Crystal record: YTaBr7F (P1)

YTaBr7F was modelled from LuTaCl8 (P2; itself made from HfCl4 by substitution) by replacing Lu by Y, then replacing 87.5% of the Cl by Br in an ordered pattern, then replacing Cl by F.

Method
The geometry is from PBE+D3(BJ) (GPAW, 600 eV cutoff). Single-point runs followed with the hybrid r2SCANh (VASP). Values from the machine-learned potential SevenNet-l3i5+D3(BJ) follow a separate relaxation.

Computing times, on virtual CPUs of a shared server
Method | k-points | One run
PBE+D3(BJ) (GPAW) | 4×3×4 | 4 min on 2 CPUs
r2SCANh (VASP) | 2×2×2 | not given
SevenNet-l3i5+D3(BJ) | n/a | under 1 s on 1 CPU
One run is the wall time to compute the 10-atom cell from scratch, at fixed geometry with those k-points, plus any analysis of its bands, orbitals and charges, which differs between methods.

The formation energy's elemental references include the Br2 molecule.

Properties
Band gap (eV): PBE+D3(BJ) gives 1.61, r2SCANh gives 2.47
Formation energy (eV/atom): PBE+D3(BJ) gives −1.733, SevenNet-l3i5+D3(BJ) gives −1.711
Volume per atom (Å³): PBE+D3(BJ) gives 31.64, SevenNet-l3i5+D3(BJ) gives 31.48
Bulk modulus (GPa): SevenNet-l3i5+D3(BJ) gives 12

In PBE+D3(BJ) the gap is direct; the valence edge is mainly Br p; the conduction edge is mainly Ta d.

Stability
At 0 K, SevenNet-l3i5+D3(BJ) finds no imaginary vibration in a supercell of 80 atoms.

Structure
data_YTaBr7F
_symmetry_space_group_name_H-M 'P1'
_symmetry_Int_Tables_number 1
_cell_length_a 6.441
_cell_length_b 6.448
_cell_length_c 7.704
_cell_angle_alpha 86.77
_cell_angle_beta 89.42
_cell_angle_gamma 82.15
loop_
_atom_site_label
_atom_site_fract_x
_atom_site_fract_y
_atom_site_fract_z
Br1 0.2455 0.6728 0.3998
Br2 0.7412 0.3245 0.4019
Br3 0.2245 0.1977 0.1432
Br4 0.7796 0.8285 0.1086
Br5 0.7717 0.3604 0.8575
Br6 0.2755 0.6811 0.865
Br7 0.304 0.1922 0.6551
F1 0.6403 0.7525 0.5759
Y1 0.516 0.9869 0.3416
Ta1 0.5018 0.5035 0.6513